Computed properties of InGaAl8As8Sb2 (C2)

InGaAl8As8Sb2 was built from GaAl4As4Sb (Imm2; itself made from AlAs by substitution) by replacing 50% of the Ga by In in an ordered pattern.

The geometry is from r2SCAN (VASP, 450 eV cutoff) under symmetry constraints. Single-point runs followed with the hybrid HSE06 (VASP). Values from PBEsol (VASP) follow a separate relaxation.

Computing times, on virtual CPUs of a shared Intel Xeon server
Method | k-points | One run
r2SCAN (VASP) | 3×4×3 | not given
r2SCAN (GPAW) | 3×4×3 | 14 min on 8 CPUs
PBEsol (VASP) | 3×4×3 | not given
B1WC (VASP) | 2×2×2 | not given
HSE06 (VASP) | 2×2×2 | not given
One run is the wall time to compute the 20-atom cell from scratch, at fixed geometry with those k-points, plus any analysis of its bands, orbitals and charges, which differs between methods.

Spin-orbit coupling is left out of the properties listed below, though the crystal holds Sb.

The crystal is monoclinic, C2 (No. 5), with a = 5.818 Å, b = 29.015 Å, c = 5.819 Å, β = 90.1°. Its sites are Al 2a (0, 0.0011, 0), 2b (0, 0.5000, 1/2), 2b (0, 0.9051, 1/2), 2a (0, 0.4051, 0), 2b (0, 0.6917, 1/2), 2a (0, 0.1918, 0), 2a (0, 0.5955, 0), 2b (0, 0.0964, 1/2); In 2a (0, 0.8064, 0); Ga 2b (0, 0.3064, 1/2); As 4c (0.248, 0.9528, 0.247), 4c (0.239, 0.3579, 0.261), 4c (0.252, 0.1437, 0.248), 4c (0.250, 0.0483, 0.748); Sb 4c (0.240, 0.2475, 0.739).

Method | Band gap (eV) | Formation energy (eV/atom) | Volume per atom (Å³) | Harmonic-mean electron mass (m_e)
r2SCAN | 1.21 | −0.503 | 24.56 | 0.198
HSE06 | 1.53 | n/a | n/a | n/a
PBEsol | 0.79 | −0.324 | 24.53 | 0.113

mBJ in the program VASP has no result, as it failed a test of convergence. The tight-binding model GFN1-xTB has no result, as it failed a test of convergence.

At 0 K, the machine-learned potential PET-OMAD-S finds no imaginary vibration in a supercell of 80 atoms.